Relaxed structures: Sc4In3N7

In Sc4In3N7, one N atom in 14 (site 3 of 4) was replaced by C, O or S. All runs used one cell of 28 atoms, in which the atoms and the lattice relaxed.

C substituting for N (site 3 of 4) in Sc4In3N7 (C2/m), 1 in 14, relaxed in PBE:
28
Lattice="-2.3121 5.163 0 2.3118 4.0871 -7.1867 -4.6247 -1.076 -7.1871" pbc="T T T"
Sc -4.62 7.668 -12.842
N -4.617 5.647 -11.882
In -2.317 5.619 -11.845
In -4.622 3.549 -10.757
N -2.279 3.526 -10.785
In -4.622 6.621 -9.689
N -2.282 6.633 -9.717
C -4.624 4.554 -8.681
Sc -2.289 4.586 -8.718
N -0.002 4.543 -8.626
Sc -4.629 2.531 -7.691
Sc 0.003 2.547 -7.681
N -2.3 2.579 -7.607
N -0.01 7.721 -7.618
N -4.63 0.45 -6.748
Sc -2.311 0.482 -6.681
N -2.307 5.619 -6.745
Sc -0.002 5.634 -6.675
N -4.625 3.627 -5.748
Sc -2.318 3.593 -5.66
N 0.002 3.63 -5.706
N -2.32 1.551 -4.668
In -2.309 6.698 -4.659
In -4.626 4.624 -3.596
N -2.346 4.625 -3.613
N -0.03 2.516 -2.539
In -2.314 2.561 -2.523
Sc -0.025 0.502 -1.533

C substituting for N (site 3 of 4) in Sc4In3N7 (C2/m), 1 in 14, relaxed in r2SCAN:
28
Lattice="-2.2979 5.1323 -0.0013 2.297 4.0643 -7.1385 -4.5958 -1.0677 -7.1379" pbc="T T T"
Sc -4.592 7.625 -12.753
N -4.59 5.611 -11.789
In -2.303 5.587 -11.762
In -4.595 3.529 -10.691
N -2.268 3.511 -10.714
N -2.271 6.601 -9.662
In -4.594 6.591 -9.631
Sc -2.276 4.562 -8.665
C -4.595 4.534 -8.629
N -0.002 4.525 -8.584
Sc -4.6 2.514 -7.642
Sc 0.001 2.531 -7.634
N -2.286 2.562 -7.565
N -0.011 7.671 -7.579
N -4.602 0.452 -6.691
N -2.293 5.593 -6.689
Sc -2.297 0.482 -6.631
Sc -0.002 5.602 -6.63
N -4.597 3.601 -5.693
N 0.001 3.604 -5.657
Sc -2.304 3.571 -5.617
N -2.305 1.538 -4.623
In -2.294 6.657 -4.626
In -4.596 4.598 -3.573
N -2.328 4.598 -3.588
In -2.299 2.548 -2.511
N -0.026 2.507 -2.531
Sc -0.023 0.499 -1.529

O substituting for N (site 3 of 4) in Sc4In3N7 (C2/m), 1 in 14, relaxed in PBE:
28
Lattice="-2.2923 5.1517 -0.0096 2.2923 4.0917 -7.2237 -4.5849 -1.0601 -7.2142" pbc="T T T"
Sc -2.288 2.556 -12.944
N -4.589 5.624 -11.871
In -2.296 5.639 -11.896
N -2.319 3.589 -10.82
In -2.294 1.554 -9.795
N -2.318 6.63 -9.767
Sc -2.245 4.581 -8.741
N -0.001 4.579 -8.698
O -4.585 4.571 -8.638
Sc -4.581 2.503 -7.696
N -2.298 2.57 -7.673
Sc -2.297 7.679 -7.714
N 0.006 7.741 -7.678
N -4.58 0.447 -6.782
N -2.297 5.588 -6.79
Sc -2.29 0.506 -6.682
Sc -0.003 5.642 -6.732
N -4.584 3.609 -5.758
N 0.001 3.598 -5.772
Sc -2.297 3.61 -5.724
N -2.288 1.535 -4.675
In -2.29 6.687 -4.689
In -0.003 4.592 -3.701
In -4.581 4.62 -3.624
N -2.266 4.626 -3.592
In -2.29 2.557 -2.544
N 0.024 2.565 -2.53
Sc -0.048 0.473 -1.516

O substituting for N (site 3 of 4) in Sc4In3N7 (C2/m), 1 in 14, relaxed in r2SCAN:
28
Lattice="-2.2782 5.1166 -0.0094 2.2781 4.0636 -7.1638 -4.5573 -1.0534 -7.155" pbc="T T T"
Sc -2.275 2.535 -12.83
N -4.561 5.58 -11.76
In -2.282 5.596 -11.795
N -2.304 3.562 -10.731
In -2.28 1.542 -9.713
N -2.303 6.59 -9.696
Sc -2.233 4.552 -8.673
O -4.557 4.549 -8.592
N 0 4.553 -8.64
Sc -2.281 7.627 -7.655
Sc -4.553 2.486 -7.636
N -2.286 2.547 -7.623
N 0.007 7.684 -7.626
N -4.551 0.448 -6.716
N -2.284 5.554 -6.723
Sc -0.004 5.604 -6.673
Sc -2.276 0.504 -6.623
N -4.557 3.578 -5.698
Sc -2.282 3.583 -5.67
N 0 3.567 -5.71
N -2.274 1.52 -4.627
In -2.275 6.639 -4.648
In -0.003 4.562 -3.663
In -4.554 4.588 -3.593
N -2.253 4.594 -3.563
In -2.277 2.542 -2.526
N 0.023 2.552 -2.52
Sc -0.046 0.474 -1.508

S substituting for N (site 3 of 4) in Sc4In3N7 (C2/m), 1 in 14, relaxed in PBE:
28
Lattice="-2.3243 5.2178 -0.0183 2.3228 4.1555 -7.3058 -4.6582 -1.0659 -7.294" pbc="T T T"
Sc -4.63 7.809 -13.145
N -4.658 5.73 -12.067
In -2.355 5.737 -11.976
N -2.307 3.661 -10.982
In -2.351 1.716 -9.939
N -2.322 6.754 -9.874
S -4.655 4.648 -8.868
N -0.007 4.646 -8.778
Sc -2.141 4.674 -8.825
Sc -2.346 7.752 -7.781
N -0.02 7.822 -7.764
Sc -4.636 2.406 -7.723
N -2.315 2.606 -7.722
N -4.668 0.432 -6.836
N -2.322 5.672 -6.847
Sc -0.011 5.747 -6.781
Sc -2.311 0.582 -6.603
N -4.653 3.642 -5.839
N -0.003 3.635 -5.849
Sc -2.359 3.679 -5.808
N -2.328 1.577 -4.7
In -2.303 6.777 -4.708
In -0.021 4.625 -3.867
In -4.642 4.667 -3.695
N -2.351 4.689 -3.676
In -2.313 2.64 -2.585
N -0.009 2.59 -2.581
Sc -0.193 0.45 -1.542

S substituting for N (site 3 of 4) in Sc4In3N7 (C2/m), 1 in 14, relaxed in r2SCAN:
28
Lattice="-2.3112 5.1806 -0.0153 2.3102 4.122 -7.2458 -4.6313 -1.0621 -7.2364" pbc="T T T"
Sc -4.606 7.742 -13.027
N -4.631 5.679 -11.954
In -2.342 5.686 -11.878
N -2.297 3.63 -10.893
In -2.336 1.699 -9.864
N -2.309 6.707 -9.805
S -4.629 4.618 -8.798
Sc -2.134 4.636 -8.757
N -0.007 4.617 -8.727
Sc -4.61 2.388 -7.665
N -2.302 2.583 -7.676
Sc -2.331 7.693 -7.723
N -0.019 7.759 -7.713
N -4.642 0.431 -6.766
N -2.307 5.633 -6.775
Sc -0.011 5.7 -6.724
Sc -2.298 0.572 -6.549
N -4.626 3.607 -5.769
Sc -2.342 3.645 -5.751
N -0.003 3.6 -5.788
In -2.29 6.723 -4.668
N -2.314 1.559 -4.65
In -0.021 4.589 -3.828
In -4.615 4.634 -3.66
N -2.334 4.653 -3.646
In -2.301 2.619 -2.567
N -0.007 2.577 -2.575
Sc -0.187 0.449 -1.535
